Relaxed structures: Sn4PtSe10

A uniaxial stress strained Sn4PtSe10 along [11-20]. Positive strain is tensile. Indices refer to the conventional cell of the ordered crystal (P-3m1). The atoms and the rest of the lattice relaxed, so that the only stress is the imposed one.

Sn4PtSe10 (P-3m1), +1% uniaxial strain along [11-20], relaxed in r2SCAN+rVV10 (VASP):
{"group": "C2/m", "cell": {"a": 6.579, "b": 3.845, "c": 30.108, "beta": 90.17}, "sites": [["Pt", "2c", 0, 0, 0.5], ["Se", "4i", 0.1636, 0.5, 0.7411], ["Se", "4i", 0.1655, 0.5, 0.9486], ["Se", "4i", 0.1661, 0.5, 0.5416], ["Se", "4i", 0.1686, 0.5, 0.1564], ["Se", "4i", 0.1702, 0.5, 0.364], ["Sn", "4i", 0.0016, 0, 0.1039], ["Sn", "4i", 0.0034, 0, 0.3114]]}

Sn4PtSe10 (P-3m1), +1% uniaxial strain along [11-20], relaxed in rev-vdW-DF2 (VASP):
{"group": "C2/m", "cell": {"a": 6.661, "b": 3.893, "c": 28.884, "beta": 90.21}, "sites": [["Pt", "2c", 0, 0, 0.5], ["Se", "4i", 0.1637, 0.5, 0.7405], ["Se", "4i", 0.1654, 0.5, 0.9503], ["Se", "4i", 0.1662, 0.5, 0.543], ["Se", "4i", 0.1687, 0.5, 0.1607], ["Se", "4i", 0.1696, 0.5, 0.3707], ["Sn", "4i", 0.0017, 0, 0.1051], ["Sn", "4i", 0.0029, 0, 0.3147]]}

Sn4PtSe10 (P-3m1), +2% uniaxial strain along [11-20], relaxed in r2SCAN+rVV10 (VASP):
{"group": "C2/m", "cell": {"a": 6.564, "b": 3.883, "c": 29.964, "beta": 90.33}, "sites": [["Pt", "2c", 0, 0, 0.5], ["Se", "4i", 0.1622, 0.5, 0.7409], ["Se", "4i", 0.1656, 0.5, 0.9487], ["Se", "4i", 0.1656, 0.5, 0.5416], ["Se", "4i", 0.1692, 0.5, 0.1565], ["Se", "4i", 0.1719, 0.5, 0.3644], ["Sn", "4i", 0.0018, 0, 0.1039], ["Sn", "4i", 0.0049, 0, 0.3116]]}

Sn4PtSe10 (P-3m1), +2% uniaxial strain along [11-20], relaxed in rev-vdW-DF2 (VASP):
{"group": "C2/m", "cell": {"a": 6.647, "b": 3.931, "c": 28.714, "beta": 90.42}, "sites": [["Pt", "2c", 0, 0, 0.5], ["Se", "4i", 0.1623, 0.5, 0.7404], ["Se", "4i", 0.1648, 0.5, 0.9504], ["Se", "4i", 0.1659, 0.5, 0.543], ["Se", "4i", 0.1699, 0.5, 0.1609], ["Se", "4i", 0.1712, 0.5, 0.3711], ["Sn", "4i", 0.0026, 0, 0.1052], ["Sn", "4i", 0.0044, 0, 0.315]]}

Sn4PtSe10 (P-3m1), +3% uniaxial strain along [11-20], relaxed in r2SCAN+rVV10 (VASP):
{"group": "C2/m", "cell": {"a": 6.548, "b": 3.921, "c": 29.808, "beta": 90.47}, "sites": [["Pt", "2c", 0, 0, 0.5], ["Se", "4i", 0.1606, 0.5, 0.7408], ["Se", "4i", 0.1651, 0.5, 0.5415], ["Se", "4i", 0.1654, 0.5, 0.9487], ["Se", "4i", 0.17, 0.5, 0.1567], ["Se", "4i", 0.1739, 0.5, 0.3648], ["Sn", "4i", 0.0023, 0, 0.104], ["Sn", "4i", 0.0067, 0, 0.3119]]}

Sn4PtSe10 (P-3m1), +3% uniaxial strain along [11-20], relaxed in rev-vdW-DF2 (VASP):
{"group": "C2/m", "cell": {"a": 6.632, "b": 3.97, "c": 28.542, "beta": 90.6}, "sites": [["Pt", "2c", 0, 0, 0.5], ["Se", "4i", 0.1605, 0.5, 0.7404], ["Se", "4i", 0.164, 0.5, 0.9506], ["Se", "4i", 0.1654, 0.5, 0.543], ["Se", "4i", 0.1713, 0.5, 0.161], ["Se", "4i", 0.1731, 0.5, 0.3715], ["Sn", "4i", 0.0037, 0, 0.1052], ["Sn", "4i", 0.0062, 0, 0.3151]]}

Sn4PtSe10 (P-3m1), +3% uniaxial strain along [11-20], other dimensions held, relaxed in r2SCAN+rVV10 (VASP):
{"group": "C2/m", "cell": {"a": 6.594, "b": 3.921, "c": 30.271, "beta": 90.0}, "sites": [["Pt", "2c", 0, 0, 0.5], ["Se", "4i", 0.1591, 0.5, 0.2604], ["Se", "4i", 0.1641, 0.5, 0.0523], ["Se", "4i", 0.1643, 0.5, 0.4592], ["Se", "4i", 0.1686, 0.5, 0.844], ["Se", "4i", 0.173, 0.5, 0.6357], ["Sn", "4i", 0.0023, 0, 0.8959], ["Sn", "4i", 0.007, 0, 0.6877]]}

Sn4PtSe10 (P-3m1), +3% uniaxial strain along [11-20], other dimensions held, relaxed in rev-vdW-DF2 (VASP):
{"group": "C2/m", "cell": {"a": 6.676, "b": 3.97, "c": 29.057, "beta": 90.0}, "sites": [["Pt", "2c", 0, 0, 0.5], ["Se", "4i", 0.1562, 0.5, 0.2617], ["Se", "4i", 0.1601, 0.5, 0.0508], ["Se", "4i", 0.1642, 0.5, 0.4578], ["Se", "4i", 0.1725, 0.5, 0.8396], ["Se", "4i", 0.1744, 0.5, 0.6284], ["Sn", "4i", 0.0064, 0, 0.8945], ["Sn", "4i", 0.0091, 0, 0.6838]]}
